Tetragonal BaSr2Nb3O9 from first principles

BaSr2Nb3O9 was modelled from BaSr2Ru3O9 (P4/mmm; itself made from SrRuO3 by substitution) by replacing Ru by Nb.

We optimised the atoms and lattice with plane-wave PBEsol in VASP, keeping the symmetry. For comparison we relaxed it with the machine-learned potential SevenNet-0.

Computing times, on virtual CPUs of a shared server
Method | k-points | One run
PBEsol (VASP) | 9×9×3 | 2.2 min on 4 CPUs
SevenNet-0 | n/a | under 1 s on 1 CPU
One run is the wall time to compute the 15-atom cell from scratch, at fixed geometry with those k-points, plus any analysis of its bands, orbitals and charges, which differs between methods.

The crystal is tetragonal (P4/mmm). Its primitive cell in POSCAR format:
BaSr2Nb3O9
1.0
0 0 4.0402
-4.0402 0 0
0 -12.1158 0
O Sr Nb Ba
9 2 3 1
Direct
0.5 0 0.6723
0 0.5 0.6723
0 0 0.5
0.5 0 0.3277
0 0.5 0.3277
0 0 0.165
0.5 0 0
0 0.5 0
0 0 0.835
0.5 0.5 0.1658
0.5 0.5 0.8342
0 0 0.6696
0 0 0.3304
0 0 0
0.5 0.5 0.5

At 0 K, SevenNet-0 finds it unstable, with imaginary vibration in a supercell of 60 atoms (down to 82i cm⁻¹).

Property | PBEsol | SevenNet-0
Formation energy (eV/atom) | −2.972 | −2.796
Volume per atom (Å³) | 13.18 | 13.89
Bulk modulus (GPa) | n/a | 170

It has no band gap in PBEsol, and the states at the Fermi level are mainly Nb d.